Relaxed structures: GaAlN2

Biaxial strain was applied to GaAlN2 in the (0001) plane. Positive strain is tensile. The atoms and the rest of the lattice relaxed, so that the only stress is the imposed one.

GaAlN2 (P3m1), -0.5% biaxial strain in the (0001) plane, relaxed in PBE (VASP):
{"group": "P3m1", "cell": {"a": 3.157, "c": 20.599}, "sites": [["Al", "1a", 0, 0, 0.378], ["Al", "1a", 0, 0, 0.8711], ["Al", "1c", "2/3", "1/3", 0.4994], ["Al", "1c", "2/3", "1/3", 0.7496], ["Ga", "1a", 0, 0, 0.1248], ["Ga", "1a", 0, 0, 0.625], ["Ga", "1c", "2/3", "1/3", 0.2532], ["Ga", "1c", "2/3", "1/3", 0.9965], ["N", "1a", 0, 0, 0.2208], ["N", "1a", 0, 0, 0.4706], ["N", "1a", 0, 0, 0.7212], ["N", "1a", 0, 0, 0.9636], ["N", "1c", "2/3", "1/3", 0.0925], ["N", "1c", "2/3", "1/3", 0.3496], ["N", "1c", "2/3", "1/3", 0.592], ["N", "1c", "2/3", "1/3", 0.8422]]}

GaAlN2 (P3m1), -1% biaxial strain in the (0001) plane, relaxed in PBE (VASP):
{"group": "P3m1", "cell": {"a": 3.141, "c": 20.648}, "sites": [["Al", "1a", 0, 0, 0.3781], ["Al", "1a", 0, 0, 0.8712], ["Al", "1c", "2/3", "1/3", 0.4996], ["Al", "1c", "2/3", "1/3", 0.7498], ["Ga", "1a", 0, 0, 0.1249], ["Ga", "1a", 0, 0, 0.6251], ["Ga", "1c", "2/3", "1/3", 0.2534], ["Ga", "1c", "2/3", "1/3", 0.9967], ["N", "1a", 0, 0, 0.2206], ["N", "1a", 0, 0, 0.4704], ["N", "1a", 0, 0, 0.7211], ["N", "1a", 0, 0, 0.9635], ["N", "1c", "2/3", "1/3", 0.0923], ["N", "1c", "2/3", "1/3", 0.3494], ["N", "1c", "2/3", "1/3", 0.5918], ["N", "1c", "2/3", "1/3", 0.8421]]}

GaAlN2 (P3m1), -1.5% biaxial strain in the (0001) plane, relaxed in PBE (VASP):
{"group": "P3m1", "cell": {"a": 3.125, "c": 20.697}, "sites": [["Al", "1a", 0, 0, 0.3782], ["Al", "1a", 0, 0, 0.8714], ["Al", "1c", "2/3", "1/3", 0.4997], ["Al", "1c", "2/3", "1/3", 0.7499], ["Ga", "1a", 0, 0, 0.1251], ["Ga", "1a", 0, 0, 0.6253], ["Ga", "1c", "2/3", "1/3", 0.2536], ["Ga", "1c", "2/3", "1/3", 0.9969], ["N", "1a", 0, 0, 0.2204], ["N", "1a", 0, 0, 0.4703], ["N", "1a", 0, 0, 0.7209], ["N", "1a", 0, 0, 0.9633], ["N", "1c", "2/3", "1/3", 0.0921], ["N", "1c", "2/3", "1/3", 0.3492], ["N", "1c", "2/3", "1/3", 0.5916], ["N", "1c", "2/3", "1/3", 0.842]]}

GaAlN2 (P3m1), -1.5% biaxial strain in the (0001) plane, other dimensions held, relaxed in PBE (VASP):
{"group": "P3m1", "cell": {"a": 3.125, "c": 20.55}, "sites": [["Al", "1a", 0, 0, 0.3781], ["Al", "1a", 0, 0, 0.8712], ["Al", "1c", "2/3", "1/3", 0.4996], ["Al", "1c", "2/3", "1/3", 0.7498], ["Ga", "1a", 0, 0, 0.125], ["Ga", "1a", 0, 0, 0.6252], ["Ga", "1c", "2/3", "1/3", 0.2535], ["Ga", "1c", "2/3", "1/3", 0.9967], ["N", "1a", 0, 0, 0.2206], ["N", "1a", 0, 0, 0.4704], ["N", "1a", 0, 0, 0.7211], ["N", "1a", 0, 0, 0.9634], ["N", "1c", "2/3", "1/3", 0.0923], ["N", "1c", "2/3", "1/3", 0.3494], ["N", "1c", "2/3", "1/3", 0.5918], ["N", "1c", "2/3", "1/3", 0.8421]]}
